Relaxed structures: ScAlN2

In ScAlN2, one Al atom in 8 was replaced by Fe, Ge or Hg. All runs used one cell of 32 atoms, in which the atoms and the lattice relaxed.

Fe substituting for Al in ScAlN2 (Pmc21), 1 in 8, spin-polarized, relaxed in PBEsol:
32
Lattice="0 6.1174 4.4454 0 -6.1178 4.4458 6.8539 -0.0002 4.4456" pbc="T T T"
N 0 2.188 1.789
N 1.712 -1.101 1.932
Sc 1.702 1.082 1.994
Al 0 -2.061 2.067
N 0 -2.17 4.054
N 3.424 -2.181 4.059
N 0 3.956 4.07
Sc 1.716 -1.075 4.209
Sc 5.132 -1.065 4.211
N 1.766 1.084 4.164
N 5.141 1.102 4.151
Al 0 -4.042 4.25
Fe 0 2.054 4.304
Al 3.45 2.077 4.291
N 3.422 -3.936 6.283
N 0 2.179 6.347
N 3.432 2.182 6.283
N 1.711 -1.109 6.382
N 5.142 -1.101 6.377
Sc 1.723 1.066 6.425
Sc 5.151 1.082 6.439
Al 0 -2.081 6.505
Al 3.427 -2.076 6.513
Al 3.427 4.042 6.513
N 3.43 -2.181 8.505
N 1.713 1.101 8.597
N 5.088 1.084 8.61
Sc 1.722 -1.065 8.656
Sc 5.138 -1.075 8.655
Al 3.404 2.077 8.736
N 5.142 -1.11 10.828
Sc 5.131 1.066 10.871

Ge substituting for Al in ScAlN2 (Pmc21), 1 in 8, spin-polarized, relaxed in PBEsol:
32
Lattice="0 6.0953 4.5893 0 -6.1008 4.5958 6.7501 -0.0027 4.5926" pbc="T T T"
N 0 2.177 1.808
Sc 1.686 1.056 2.054
Al 0 -2.049 2.231
N 3.382 -2.191 4.133
N 0 3.892 4.1
N 0 -2.185 4.154
N 1.666 1.116 4.272
Sc 1.7 -1.07 4.38
Sc 5.057 -1.055 4.373
Al 0 -4.028 4.492
Ge 0 2.081 4.516
Al 3.378 2.08 4.497
N 3.375 -3.922 6.436
N 0 2.199 6.434
N 3.375 2.176 6.433
N 1.689 -1.115 6.565
N 5.067 -1.114 6.565
Sc 5.064 1.053 6.647
N 1.683 4.984 6.561
Al 0 -2.081 6.745
Sc 1.703 1.039 6.693
Al 3.376 -2.08 6.787
Al 3.374 4.018 6.784
N 3.368 -2.194 8.725
N 5.055 -4.993 8.862
N 1.695 1.105 8.858
N 5.084 1.113 8.865
Sc 1.693 -1.058 8.966
Sc 5.051 -1.073 8.973
Al 3.372 2.078 9.09
N 5.061 -1.117 11.158
Sc 5.047 1.037 11.285

Hg substituting for Al in ScAlN2 (Pmc21), 1 in 8, spin-polarized, relaxed in PBEsol:
32
Lattice="0 6.1698 4.4387 0 -6.1526 4.4191 6.9597 0.0086 4.4289" pbc="T T T"
N 0 2.25 1.804
Al 0 -2.05 1.924
N 1.767 -1.092 1.924
Sc 1.76 1.103 1.988
N 0 -2.182 4.003
N 3.48 -2.194 4.056
N 2.06 0.959 4.144
Al 0 -4.052 4.165
Sc 1.747 -1.122 4.173
Sc 5.175 -1.021 4.195
Hg 0 1.872 4.176
N 0 4.168 4.174
Al 3.563 2.114 4.268
N 3.474 -3.933 6.268
N 3.486 2.228 6.277
N 1.73 -1.106 6.378
N 5.192 -1.083 6.353
Sc 1.769 1.095 6.369
Sc 5.2 1.112 6.417
Al 3.471 -2.068 6.477
N 0 2.213 6.469
Al 3.489 4.094 6.486
Al 0 -2.036 6.569
N 3.48 -2.185 8.485
N 5.239 -5.005 8.568
Sc 5.213 -1.113 8.602
Sc 1.785 -1.012 8.624
N 4.9 0.967 8.573
N 1.721 1.157 8.578
Al 3.397 2.123 8.697
N 5.23 -1.097 10.807
Sc 5.19 1.103 10.798
